Relaxed structures: LaY2In

In LaY2In, every Y atom was replaced by Sc, Gd, Er or Lu. Each began in the structure of LaY2In, and the atoms and the lattice relaxed within its symmetry.

LaY2In (P4/mmm), relaxed in PBEsol (our DFT code):
{"group": "P4/mmm", "cell": {"a": 3.594, "c": 8.992}, "sites": [["In", "1b", 0, 0, 0.5], ["La", "1a", 0, 0, 0], ["Y", "2h", 0.5, 0.5, 0.2793]]}

LaY2In (P4/mmm), relaxed in r2SCAN (our DFT code):
{"group": "P4/mmm", "cell": {"a": 3.663, "c": 9.242}, "sites": [["In", "1b", 0, 0, 0.5], ["La", "1a", 0, 0, 0], ["Y", "2h", 0.5, 0.5, 0.2859]]}

LaY2In (P4/mmm), relaxed in HSE12s (our DFT code):
{"group": "P4/mmm", "cell": {"a": 3.682, "c": 9.401}, "sites": [["In", "1b", 0, 0, 0.5], ["La", "1a", 0, 0, 0], ["Y", "2h", 0.5, 0.5, 0.2889]]}

LaY2In (P4/mmm), relaxed in HSE06 (our DFT code):
{"group": "P4/mmm", "cell": {"a": 3.672, "c": 9.361}, "sites": [["In", "1b", 0, 0, 0.5], ["La", "1a", 0, 0, 0], ["Y", "2h", 0.5, 0.5, 0.2882]]}

LaY2In (P4/mmm), relaxed in vdW-DF (SIESTA):
{"group": "P4/mmm", "cell": {"a": 3.717, "c": 9.265}, "sites": [["In", "1b", 0, 0, 0.5], ["La", "1a", 0, 0, 0], ["Y", "2h", 0.5, 0.5, 0.281]]}

LaSc2In (P4/mmm), relaxed in r2SCAN (our DFT code):
{"group": "P4/mmm", "cell": {"a": 3.488, "c": 8.685}, "sites": [["In", "1b", 0, 0, 0.5], ["La", "1a", 0, 0, 0], ["Sc", "2h", 0.5, 0.5, 0.2864]]}

LaSc2In (P4/mmm), relaxed in HSE06 (our DFT code):
{"group": "P4/mmm", "cell": {"a": 3.493, "c": 8.846}, "sites": [["In", "1b", 0, 0, 0.5], ["La", "1a", 0, 0, 0], ["Sc", "2h", 0.5, 0.5, 0.2897]]}

LaGd2In (P4/mmm), spin-polarized, not the ground state, relaxed in r2SCAN (our DFT code):
{"group": "P4/mmm", "cell": {"a": 3.633, "c": 9.526}, "sites": [["Gd", "2h", 0.5, 0.5, 0.2833], ["In", "1b", 0, 0, 0.5], ["La", "1a", 0, 0, 0]]}

LaGd2In (P4/mmm), spin-polarized, not the ground state, relaxed in HSE06 (our DFT code):
{"group": "P4/mmm", "cell": {"a": 3.655, "c": 9.57}, "sites": [["Gd", "2h", 0.5, 0.5, 0.2846], ["In", "1b", 0, 0, 0.5], ["La", "1a", 0, 0, 0]]}

LaLu2In (P4/mmm), relaxed in LDA (VASP):
{"group": "P4/mmm", "cell": {"a": 3.464, "c": 8.775}, "sites": [["In", "1b", 0, 0, 0.5], ["La", "1a", 0, 0, 0], ["Lu", "2h", 0.5, 0.5, 0.2776]]}

LaLu2In (P4/mmm), relaxed in r2SCAN (our DFT code):
{"group": "P4/mmm", "cell": {"a": 3.577, "c": 9.119}, "sites": [["In", "1b", 0, 0, 0.5], ["La", "1a", 0, 0, 0], ["Lu", "2h", 0.5, 0.5, 0.2848]]}

LaLu2In (P4/mmm), relaxed in HSE12s (our DFT code):
{"group": "P4/mmm", "cell": {"a": 3.636, "c": 9.242}, "sites": [["In", "1b", 0, 0, 0.5], ["La", "1a", 0, 0, 0], ["Lu", "2h", 0.5, 0.5, 0.2874]]}

LaLu2In (P4/mmm), relaxed in HSE06 (our DFT code):
{"group": "P4/mmm", "cell": {"a": 3.618, "c": 9.212}, "sites": [["In", "1b", 0, 0, 0.5], ["La", "1a", 0, 0, 0], ["Lu", "2h", 0.5, 0.5, 0.2865]]}

LaLu2In (P4/mmm), relaxed in vdW-DF (SIESTA):
{"group": "P4/mmm", "cell": {"a": 3.649, "c": 9.233}, "sites": [["In", "1b", 0, 0, 0.5], ["La", "1a", 0, 0, 0], ["Lu", "2h", 0.5, 0.5, 0.2798]]}

LaSc2In (P4/mmm), held on the lattice of LaY2In, relaxed in PBEsol (our DFT code):
{"group": "P4/mmm", "cell": {"a": 3.594, "c": 8.992}, "sites": [["In", "1b", 0, 0, 0.5], ["La", "1a", 0, 0, 0], ["Sc", "2h", 0.5, 0.5, 0.2908]]}

LaSc2In (P4/mmm), held on the lattice of LaY2In, relaxed in r2SCAN (our DFT code):
{"group": "P4/mmm", "cell": {"a": 3.663, "c": 9.243}, "sites": [["In", "1b", 0, 0, 0.5], ["La", "1a", 0, 0, 0], ["Sc", "2h", 0.5, 0.5, 0.2984]]}

LaSc2In (P4/mmm), held on the lattice of LaY2In, relaxed in HSE06 (our DFT code):
{"group": "P4/mmm", "cell": {"a": 3.673, "c": 9.358}, "sites": [["In", "1b", 0, 0, 0.5], ["La", "1a", 0, 0, 0], ["Sc", "2h", 0.5, 0.5, 0.2981]]}
